Relaxed structures: Li2AgIn

In Li2AgIn, every Li atom was replaced by Cu or Cd. Each began in the structure of Li2AgIn, and the atoms and the lattice relaxed within its symmetry.

Li2AgIn (F-43m), relaxed in vdW-DF-cx (Quantum ESPRESSO):
{"group": "F-43m", "cell": {"a": 6.526}, "sites": [["Ag", "4d", 0.25, 0.25, 0.75], ["In", "4a", 0, 0, 0], ["Li", "4b", 0, 0, 0.5], ["Li", "4c", 0.25, 0.25, 0.25]]}

Li2AgIn (F-43m), relaxed in vdW-DF-C09 (SIESTA):
{"group": "F-43m", "cell": {"a": 6.508}, "sites": [["Ag", "4d", 0.25, 0.25, 0.75], ["In", "4a", 0, 0, 0], ["Li", "4b", 0, 0, 0.5], ["Li", "4c", 0.25, 0.25, 0.25]]}

Cu2AgIn (F-43m), unstable to distortion according to a learned potential, relaxed in vdW-DF-C09 (SIESTA):
{"group": "F-43m", "cell": {"a": 6.239}, "sites": [["Ag", "4d", 0.25, 0.25, 0.75], ["Cu", "4b", 0, 0, 0.5], ["Cu", "4c", 0.25, 0.25, 0.25], ["In", "4a", 0, 0, 0]]}

Cd2AgIn (F-43m), unstable to distortion according to a learned potential, relaxed in vdW-DF-cx (Quantum ESPRESSO):
{"group": "F-43m", "cell": {"a": 6.939}, "sites": [["Ag", "4d", 0.25, 0.25, 0.75], ["Cd", "4b", 0, 0, 0.5], ["Cd", "4c", 0.25, 0.25, 0.25], ["In", "4a", 0, 0, 0]]}

Cd2AgIn (F-43m), unstable to distortion according to a learned potential, relaxed in r2SCAN (VASP):
{"group": "F-43m", "cell": {"a": 7.01}, "sites": [["Ag", "4d", 0.25, 0.25, 0.75], ["Cd", "4b", 0, 0, 0.5], ["Cd", "4c", 0.25, 0.25, 0.25], ["In", "4a", 0, 0, 0]]}

Cd2AgIn (F-43m), unstable to distortion according to a learned potential, relaxed in vdW-DF-C09 (SIESTA):
{"group": "F-43m", "cell": {"a": 6.885}, "sites": [["Ag", "4d", 0.25, 0.25, 0.75], ["Cd", "4b", 0, 0, 0.5], ["Cd", "4c", 0.25, 0.25, 0.25], ["In", "4a", 0, 0, 0]]}

Cu2AgIn (F-43m), held on the lattice of Li2AgIn, relaxed in PBEsol (VASP):
{"group": "F-43m", "cell": {"a": 6.483}, "sites": [["Ag", "4d", 0.25, 0.25, 0.75], ["Cu", "4b", 0, 0, 0.5], ["Cu", "4c", 0.25, 0.25, 0.25], ["In", "4a", 0, 0, 0]]}

Cu2AgIn (F-43m), held on the lattice of Li2AgIn, relaxed in r2SCAN (VASP):
{"group": "F-43m", "cell": {"a": 6.535}, "sites": [["Ag", "4d", 0.25, 0.25, 0.75], ["Cu", "4b", 0, 0, 0.5], ["Cu", "4c", 0.25, 0.25, 0.25], ["In", "4a", 0, 0, 0]]}

Cu2AgIn (F-43m), held on the lattice of Li2AgIn, relaxed in vdW-DF-C09 (SIESTA):
{"group": "F-43m", "cell": {"a": 6.508}, "sites": [["Ag", "4d", 0.25, 0.25, 0.75], ["Cu", "4b", 0, 0, 0.5], ["Cu", "4c", 0.25, 0.25, 0.25], ["In", "4a", 0, 0, 0]]}
